Monoclinic Sc2GaBiO6 from first principles

This crystal was modelled from ScAlO3 (C2/m; itself made from Al2O3 by substitution) by replacing 50% of the Al by Ga in an ordered pattern, then replacing Al by Bi.

VASP relaxed the cell in PBEsol, with PBE PAW potentials (O, Sc_sv, Ga_d, Bi_d), a 520 eV cutoff, Gaussian smearing of 0.02 eV. That geometry also served for the hybrid HSEsol (VASP). A copy was also relaxed with the machine-learned potential SevenNet-0.

Computing times, on virtual CPUs of a shared server
Method | k-points | One run
PBEsol (VASP) | 8×4×8 | 5.1 min on 1 CPU
r2SCAN (VASP) | 8×4×8 | 3.2 min on 4 CPUs
HSEsol (VASP) | 4×2×4 | 9.4 min on 8 CPUs
SevenNet-0 | n/a | under 1 s on 1 CPU
One run is the wall time to compute the 10-atom cell from scratch, at fixed geometry with those k-points, plus any analysis of its bands, orbitals and charges, which differs between methods.

An atom moved by 0.9 Å as the cell relaxed, so its bonds may not be those that it was built with. The cell's proportions changed by 37% as it relaxed. A machine-learned potential finds that this structure, once disturbed, distorts and gains at least 9 meV per atom. Spin-orbit coupling is left out of the properties listed below, though the crystal holds Bi. In PBEsol, the conduction edge lies off the points of symmetry and was only roughly located, which at times puts the electron mass 10% or more off.

data_Sc2GaBiO6
_symmetry_space_group_name_H-M 'Cm'
_symmetry_Int_Tables_number 8
_cell_length_a 12.574
_cell_length_b 3.187
_cell_length_c 6.615
_cell_angle_alpha 90
_cell_angle_beta 117.32
_cell_angle_gamma 90
loop_
_atom_site_label
_atom_site_fract_x
_atom_site_fract_y
_atom_site_fract_z
O1 0.7917 0 0.8592
O2 0.2242 0 0.13
O3 0.5288 0 0.8943
O4 0.4644 0 0.2489
O5 0.168 0 0.4594
O6 0.8633 0 0.5014
Ga1 0.867 0 0.2015
Bi1 0.1117 0 0.7646
Sc1 0.6354 0 0.2526
Sc2 0.3455 0 0.6882

Method | Band gap (eV) | Formation energy (eV/atom) | Volume per atom (Å³) | Harmonic-mean electron mass (m_e)
PBEsol | 2.09 | −2.539 | 11.78 | 1.151
HSEsol | 3.10 | n/a | n/a | n/a
SevenNet-0 | n/a | −2.482 | 12.21 | n/a

In PBEsol the gap is indirect; the valence edge is mainly O p; the conduction edge is mainly Bi p and O p.

At 0 K, SevenNet-0 finds it unstable, with imaginary vibration at the zone centre (down to 52i cm⁻¹).